Relaxed structures: TlSbTeO6

In TlSbTeO6, every Tl atom was replaced by Ga or In. Each began in the structure of TlSbTeO6, and the atoms and the lattice relaxed within its symmetry.

TlSbTeO6 (P312), relaxed in HSE06 (our DFT code):
{"group": "P312", "cell": {"a": 5.248, "c": 6.408}, "sites": [["O", "6l", 0.3889, 0.0086, 0.6702], ["Sb", "1d", "1/3", "2/3", 0.5], ["Te", "1f", "2/3", "1/3", 0.5], ["Tl", "1a", 0, 0, 0]]}

TlSbTeO6 (P312), relaxed in LDA (our DFT code):
{"group": "P312", "cell": {"a": 5.243, "c": 5.99}, "sites": [["O", "6l", 0.3872, 0.0079, 0.6839], ["Sb", "1d", "1/3", "2/3", 0.5], ["Te", "1f", "2/3", "1/3", 0.5], ["Tl", "1a", 0, 0, 0]]}

TlSbTeO6 (P312), relaxed in r2SCAN0 (VASP):
{"group": "P312", "cell": {"a": 5.208, "c": 6.306}, "sites": [["O", "6l", 0.3882, 0.0096, 0.6712], ["Sb", "1d", "1/3", "2/3", 0.5], ["Te", "1f", "2/3", "1/3", 0.5], ["Tl", "1a", 0, 0, 0]]}

GaSbTeO6 (P312), relaxed in PBEsol (VASP) (doubtful: two programs disagree under PBEsol):
{"group": "P312", "cell": {"a": 5.284, "c": 5.55}, "sites": [["Ga", "1a", 0, 0, 0], ["O", "6l", 0.3828, 0.0078, 0.6997], ["Sb", "1d", "1/3", "2/3", 0.5], ["Te", "1f", "2/3", "1/3", 0.5]]}

GaSbTeO6 (P312), relaxed in r2SCAN (our DFT code) (doubtful: two programs disagree under PBEsol):
{"group": "P312", "cell": {"a": 5.259, "c": 5.746}, "sites": [["Ga", "1a", 0, 0, 0], ["O", "6l", 0.3846, 0.0082, 0.6905], ["Sb", "1d", "1/3", "2/3", 0.5], ["Te", "1f", "2/3", "1/3", 0.5]]}

GaSbTeO6 (P312), relaxed in LDA (our DFT code) (doubtful: it relaxed to a cell whose proportions differ from the given one's by over 8%):
{"group": "P312", "cell": {"a": 5.247, "c": 5.365}, "sites": [["Ga", "1a", 0, 0, 0], ["O", "6l", 0.3819, 0.0076, 0.7041], ["Sb", "1d", "1/3", "2/3", 0.5], ["Te", "1f", "2/3", "1/3", 0.5]]}

InSbTeO6 (P312), relaxed in PBEsol (VASP) (doubtful: two programs disagree under PBEsol):
{"group": "P312", "cell": {"a": 5.297, "c": 5.926}, "sites": [["In", "1a", 0, 0, 0], ["O", "6l", 0.3855, 0.0077, 0.6879], ["Sb", "1d", "1/3", "2/3", 0.5], ["Te", "1f", "2/3", "1/3", 0.5]]}

InSbTeO6 (P312), relaxed in r2SCAN (our DFT code) (doubtful: two programs disagree under PBEsol):
{"group": "P312", "cell": {"a": 5.265, "c": 6.136}, "sites": [["In", "1a", 0, 0, 0], ["O", "6l", 0.3861, 0.0081, 0.679], ["Sb", "1d", "1/3", "2/3", 0.5], ["Te", "1f", "2/3", "1/3", 0.5]]}

InSbTeO6 (P312), relaxed in LDA (our DFT code) (doubtful: it relaxed to a cell whose proportions differ from the given one's by over 8%):
{"group": "P312", "cell": {"a": 5.26, "c": 5.749}, "sites": [["In", "1a", 0, 0, 0], ["O", "6l", 0.3846, 0.0075, 0.6914], ["Sb", "1d", "1/3", "2/3", 0.5], ["Te", "1f", "2/3", "1/3", 0.5]]}

InSbTeO6 (P312), relaxed in r2SCAN0 (VASP):
{"group": "P312", "cell": {"a": 5.207, "c": 6.234}, "sites": [["In", "1a", 0, 0, 0], ["O", "6l", 0.3868, 0.0096, 0.6729], ["Sb", "1d", "1/3", "2/3", 0.5], ["Te", "1f", "2/3", "1/3", 0.5]]}
